Relaxed structures: TaAu3

The crystal structure of TaAu3 was changed from P4/mmm to Pmmm or P-6m2. The composition was held, and the atoms and the lattice relaxed within each structure's symmetry.

TaAu3 (P4/mmm), relaxed in BEEF-vdW (VASP):
{"group": "P4/mmm", "cell": {"a": 2.968, "c": 8.285}, "sites": [["Au", "1b", 0, 0, 0.5], ["Au", "2h", 0.5, 0.5, 0.24], ["Ta", "1a", 0, 0, 0]]}

TaAu3 (P4/mmm), relaxed in PBEsol+SOC (VASP):
{"group": "P4/mmm", "cell": {"a": 2.903, "c": 8.023}, "sites": [["Au", "1b", 0, 0, 0.5], ["Au", "2h", 0.5, 0.5, 0.2442], ["Ta", "1a", 0, 0, 0]]}

TaAu3 (P4/mmm), relaxed in SCAN (VASP):
{"group": "P4/mmm", "cell": {"a": 2.912, "c": 8.013}, "sites": [["Au", "1b", 0, 0, 0.5], ["Au", "2h", 0.5, 0.5, 0.2416], ["Ta", "1a", 0, 0, 0]]}

TaAu3 (P4/mmm), relaxed in HSE06 (our DFT code):
{"group": "P4/mmm", "cell": {"a": 2.94, "c": 8.071}, "sites": [["Au", "1b", 0, 0, 0.5], ["Au", "2h", 0.5, 0.5, 0.2434], ["Ta", "1a", 0, 0, 0]]}

TaAu3 (P4/mmm), relaxed in HSE12s (our DFT code):
{"group": "P4/mmm", "cell": {"a": 2.936, "c": 8.096}, "sites": [["Au", "1b", 0, 0, 0.5], ["Au", "2h", 0.5, 0.5, 0.2438], ["Ta", "1a", 0, 0, 0]]}

TaAu3 (Pmmm), unstable to distortion according to a learned potential, relaxed in r2SCAN (our DFT code):
{"group": "Pmmm", "cell": {"a": 2.922, "b": 3.876, "c": 6.168}, "sites": [["Au", "1c", 0, 0, 0.5], ["Au", "2t", 0.5, 0.5, 0.2398], ["Ta", "1a", 0, 0, 0]]}

TaAu3 (Pmmm), unstable to distortion according to a learned potential, relaxed in PBEsol (our DFT code):
{"group": "Pmmm", "cell": {"a": 2.895, "b": 3.889, "c": 6.054}, "sites": [["Au", "1c", 0, 0, 0.5], ["Au", "2t", 0.5, 0.5, 0.2413], ["Ta", "1a", 0, 0, 0]]}

TaAu3 (Pmmm), unstable to distortion according to a learned potential, relaxed in PBEsol+SOC (VASP):
{"group": "Pmmm", "cell": {"a": 2.877, "b": 3.911, "c": 6.02}, "sites": [["Au", "1c", 0, 0, 0.5], ["Au", "2t", 0.5, 0.5, 0.2418], ["Ta", "1a", 0, 0, 0]]}

TaAu3 (P-6m2), relaxed in r2SCAN (our DFT code):
{"group": "P-6m2", "cell": {"a": 2.942, "c": 9.417}, "sites": [["Au", "1b", 0, 0, 0.5], ["Au", "2h", "1/3", "2/3", 0.2418], ["Ta", "1a", 0, 0, 0]]}

TaAu3 (P-6m2), relaxed in BEEF-vdW (VASP):
{"group": "P-6m2", "cell": {"a": 2.982, "c": 9.593}, "sites": [["Au", "1b", 0, 0, 0.5], ["Au", "2h", "1/3", "2/3", 0.24], ["Ta", "1a", 0, 0, 0]]}

TaAu3 (P-6m2), relaxed in PBEsol+SOC (VASP):
{"group": "P-6m2", "cell": {"a": 2.911, "c": 9.295}, "sites": [["Au", "1b", 0, 0, 0.5], ["Au", "2h", "1/3", "2/3", 0.2438], ["Ta", "1a", 0, 0, 0]]}

TaAu3 (P-6m2), relaxed in SCAN (VASP):
{"group": "P-6m2", "cell": {"a": 2.924, "c": 9.285}, "sites": [["Au", "1b", 0, 0, 0.5], ["Au", "2h", "1/3", "2/3", 0.2409], ["Ta", "1a", 0, 0, 0]]}

TaAu3 (P-6m2), relaxed in HSE12s (our DFT code):
{"group": "P-6m2", "cell": {"a": 2.942, "c": 9.44}, "sites": [["Au", "1b", 0, 0, 0.5], ["Au", "2h", "1/3", "2/3", 0.2424], ["Ta", "1a", 0, 0, 0]]}
